Relaxed structures: TiNbB4

In TiNbB4, one B atom in 16 was replaced by P, S or Cl. All runs used one cell of 24 atoms, in which the atoms and the lattice relaxed.

TiNbB4 (P6/mmm), relaxed in PBEsol (Quantum ESPRESSO):
{"group": "P6/mmm", "cell": {"a": 3.059, "c": 6.461}, "sites": [["B", "4h", "1/3", "2/3", 0.2583], ["Nb", "1a", 0, 0, 0], ["Ti", "1b", 0, 0, 0.5]]}

P substituting for B in TiNbB4 (P6/mmm), 1 in 16, relaxed in PBEsol (Quantum ESPRESSO):
{"group": "P3m1", "cell": {"a": 6.191, "c": 6.522}, "sites": [["B", "1a", 0, 0, 0.2587], ["B", "1c", "2/3", "1/3", 0.259], ["B", "1c", "2/3", "1/3", 0.7418], ["B", "3d", 0.0007, 0.5003, 0.2584], ["B", "3d", 0.1664, 0.3328, 0.2581], ["B", "3d", 0.1772, 0.3545, 0.7417], ["B", "3d", 0.5008, 0.0016, 0.7416], ["Nb", "1b", "1/3", "2/3", 0.004], ["Nb", "3d", 0.3385, 0.1693, 0.0048], ["P", "1a", 0, 0, 0.7398], ["Ti", "1b", "1/3", "2/3", 0.4962], ["Ti", "3d", 0.3396, 0.1698, 0.4955]]}

S substituting for B in TiNbB4 (P6/mmm), 1 in 16, relaxed in PBEsol (Quantum ESPRESSO):
{"group": "P3m1", "cell": {"a": 6.184, "c": 6.525}, "sites": [["B", "1a", 0, 0, 0.2576], ["B", "1c", "2/3", "1/3", 0.2575], ["B", "1c", "2/3", "1/3", 0.7416], ["B", "3d", 0.0002, 0.5001, 0.2585], ["B", "3d", 0.1662, 0.3325, 0.2586], ["B", "3d", 0.1793, 0.3586, 0.7424], ["B", "3d", 0.5013, 0.0026, 0.7414], ["Nb", "1b", "1/3", "2/3", 0.0042], ["Nb", "3d", 0.3375, 0.1687, 0.004], ["S", "1a", 0, 0, 0.7376], ["Ti", "1b", "1/3", "2/3", 0.4964], ["Ti", "3d", 0.3388, 0.1694, 0.4968]]}

Cl substituting for B in TiNbB4 (P6/mmm), 1 in 16, relaxed in PBEsol (Quantum ESPRESSO):
{"group": "P3m1", "cell": {"a": 6.242, "c": 6.626}, "sites": [["B", "1a", 0, 0, 0.243], ["B", "1c", "2/3", "1/3", 0.2395], ["B", "1c", "2/3", "1/3", 0.749], ["B", "3d", 0.002, 0.501, 0.2589], ["B", "3d", 0.1663, 0.3327, 0.2604], ["B", "3d", 0.1847, 0.3693, 0.7698], ["B", "3d", 0.5005, 0.0009, 0.7492], ["Cl", "1a", 0, 0, 0.6472], ["Nb", "1b", "1/3", "2/3", 0.0159], ["Nb", "3d", 0.3369, 0.1684, 0.0083], ["Ti", "1b", "1/3", "2/3", 0.5071], ["Ti", "3d", 0.3624, 0.1812, 0.4861]]}
